Monoclinic In4Ga2Al2Sb3As5 from first principles

This crystal was modelled from In2GaAlAs4 (R3m; itself made from GaAs by substitution) by replacing 37.5% of the As by Sb in an ordered pattern.

Method
The geometry is from LDA (VASP, 450 eV cutoff) under symmetry constraints. Values from the machine-learned potential PET-OMAD-S follow a separate relaxation.

Computing times, on virtual CPUs of a shared server
Method | k-points | One run
LDA (VASP) | 7×4×2 | 3.1 min on 4 CPUs
PET-OMAD-S | n/a | under 1 s on 1 CPU
One run is the wall time to compute the 16-atom cell from scratch, at fixed geometry with those k-points, plus any analysis of its bands, orbitals and charges, which differs between methods.

Structure
The crystal is monoclinic (Pm). Its primitive cell in POSCAR format:
In4Ga2Al2Sb3As5
1.0
0 -3.6718 2.1199
-0.0029 3.6812 6.3761
-13.8895 -1.2243 -2.1206
Al Ga Sb As In
2 2 3 5 4
Direct
0.5 0.2577 0.2387
0 0.7311 0.2383
0 0.0065 0.0094
0.5 0.5023 0.0145
0.5 0.44 0.8284
0.5 0.6881 0.567
0.5 0.9333 0.297
0 0.9506 0.8316
0 0.1877 0.5609
0 0.4283 0.2947
0.5 0.1883 0.0626
0 0.6866 0.0617
0 0.2396 0.7486
0.5 0.768 0.7662
0.5 0.0072 0.495
0 0.4848 0.4854

In has 2 As at 2.59 to 2.65 and 2 Sb at 2.71 to 2.77 Å.

Properties
Formation energy (eV/atom): LDA gives −0.171, PET-OMAD-S gives −0.165
Volume per atom (Å³): LDA gives 27.10, PET-OMAD-S gives 27.77
Bulk modulus (GPa): PET-OMAD-S gives 52

It has no band gap in LDA.

Stability
At 0 K, PET-OMAD-S finds no imaginary vibration in a supercell of 32 atoms. Its LDA energy of mixing from In2GaAlAs4 and In2GaAlSb4 in the R3m structure is +32 meV/atom.